Relaxed structures: HfSiC2

The amount of P in HfSiC2 was varied, by putting it in place of one C atom (next to 1 Hf and 3 Si) in cells of 36, 24 and 12 atoms. In each cell the atoms and the lattice relaxed.

P substituting for C (next to 1 Hf and 3 Si) in HfSiC2 (P3m1), 5.56% P, relaxed in r2SCAN (VASP):
{"group": "R3m", "cell": {"a": 10.16, "c": 16.277}, "sites": [["C", "3a", 0, 0, 0.142], ["C", "3a", 0, 0, 0.8022], ["C", "9b", 0.0982, 0.5491, 0.3293], ["C", "9b", 0.1096, 0.5548, 0.9932], ["C", "9b", 0.1103, 0.2206, 0.9923], ["C", "18c", 0, 0.3362, 0.4748], ["Hf", "3a", 0, 0, 0.2809], ["Hf", "3a", 0, 0, 0.6562], ["Hf", "3a", 0, 0, 0.9428], ["Hf", "18c", 0.0004, 0.3344, 0.6128], ["P", "3a", 0, 0, 0.4902], ["Si", "9b", 0.0872, 0.5436, 0.1057], ["Si", "9b", 0.0985, 0.5493, 0.4431], ["Si", "9b", 0.1103, 0.2205, 0.1065]]}

P substituting for C (next to 1 Hf and 3 Si) in HfSiC2 (P3m1), 5.56% P, relaxed in PBEsol (VASP):
{"group": "R3m", "cell": {"a": 10.126, "c": 16.22}, "sites": [["C", "3a", 0, 0, 0.1356], ["C", "3a", 0, 0, 0.4746], ["C", "9b", 0.0978, 0.5489, 0.6627], ["C", "9b", 0.1102, 0.5551, 0.3263], ["C", "9b", 0.1104, 0.2208, 0.3254], ["C", "18c", 0.0028, 0.3338, 0.1411], ["Hf", "3a", 0, 0, 0.276], ["Hf", "3a", 0, 0, 0.6133], ["Hf", "3a", 0, 0, 0.9903], ["Hf", "18c", 0.0002, 0.3342, 0.9457], ["P", "3a", 0, 0, 0.8245], ["Si", "9b", 0.0871, 0.5435, 0.4394], ["Si", "9b", 0.0992, 0.5496, 0.7773], ["Si", "9b", 0.1104, 0.2207, 0.4403]]}

P substituting for C (next to 1 Hf and 3 Si) in HfSiC2 (P3m1), 8.33% P, spin-polarized, relaxed in r2SCAN (VASP):
{"group": "P31m", "cell": {"a": 5.863, "c": 10.976}, "sites": [["C", "1a", 0, 0, 0.9667], ["C", "2b", "1/3", "2/3", 0.4646], ["C", "2b", "1/3", "2/3", 0.9461], ["C", "3c", 0, 0.3248, 0.6806], ["C", "3c", 0, 0.3613, 0.1701], ["Hf", "1a", 0, 0, 0.181], ["Hf", "1a", 0, 0, 0.7591], ["Hf", "2b", "1/3", "2/3", 0.2534], ["Hf", "2b", "1/3", "2/3", 0.744], ["P", "1a", 0, 0, 0.4287], ["Si", "3c", 0, 0.3557, 0.0017], ["Si", "3c", 0, 0.3642, 0.5138]]}

P substituting for C (next to 1 Hf and 3 Si) in HfSiC2 (P3m1), 8.33% P, spin-polarized, relaxed in PBEsol (VASP):
{"group": "P31m", "cell": {"a": 5.834, "c": 10.966}, "sites": [["C", "1a", 0, 0, 0.9678], ["C", "2b", "1/3", "2/3", 0.4648], ["C", "2b", "1/3", "2/3", 0.9466], ["C", "3c", 0, 0.3237, 0.6803], ["C", "3c", 0, 0.3624, 0.1709], ["Hf", "1a", 0, 0, 0.1783], ["Hf", "1a", 0, 0, 0.7603], ["Hf", "2b", "1/3", "2/3", 0.2552], ["Hf", "2b", "1/3", "2/3", 0.7443], ["P", "1a", 0, 0, 0.4265], ["Si", "3c", 0, 0.3553, 0.0008], ["Si", "3c", 0, 0.3641, 0.5131]]}

P substituting for C (next to 1 Hf and 3 Si) in HfSiC2 (P3m1), 16.7% P, relaxed in r2SCAN (VASP):
{"group": "P31m", "cell": {"a": 5.918, "c": 5.599}, "sites": [["C", "2b", "1/3", "2/3", 0.9122], ["C", "3c", 0, 0.3565, 0.3506], ["Hf", "1a", 0, 0, 0.4007], ["Hf", "2b", "1/3", "2/3", 0.5098], ["P", "1a", 0, 0, 0.8771], ["Si", "3c", 0, 0.3829, 0.0255]]}

P substituting for C (next to 1 Hf and 3 Si) in HfSiC2 (P3m1), 16.7% P, relaxed in PBEsol (VASP):
{"group": "P31m", "cell": {"a": 5.904, "c": 5.574}, "sites": [["C", "2b", "1/3", "2/3", 0.9126], ["C", "3c", 0, 0.3563, 0.3521], ["Hf", "1a", 0, 0, 0.399], ["Hf", "2b", "1/3", "2/3", 0.5103], ["P", "1a", 0, 0, 0.8763], ["Si", "3c", 0, 0.3832, 0.0242]]}
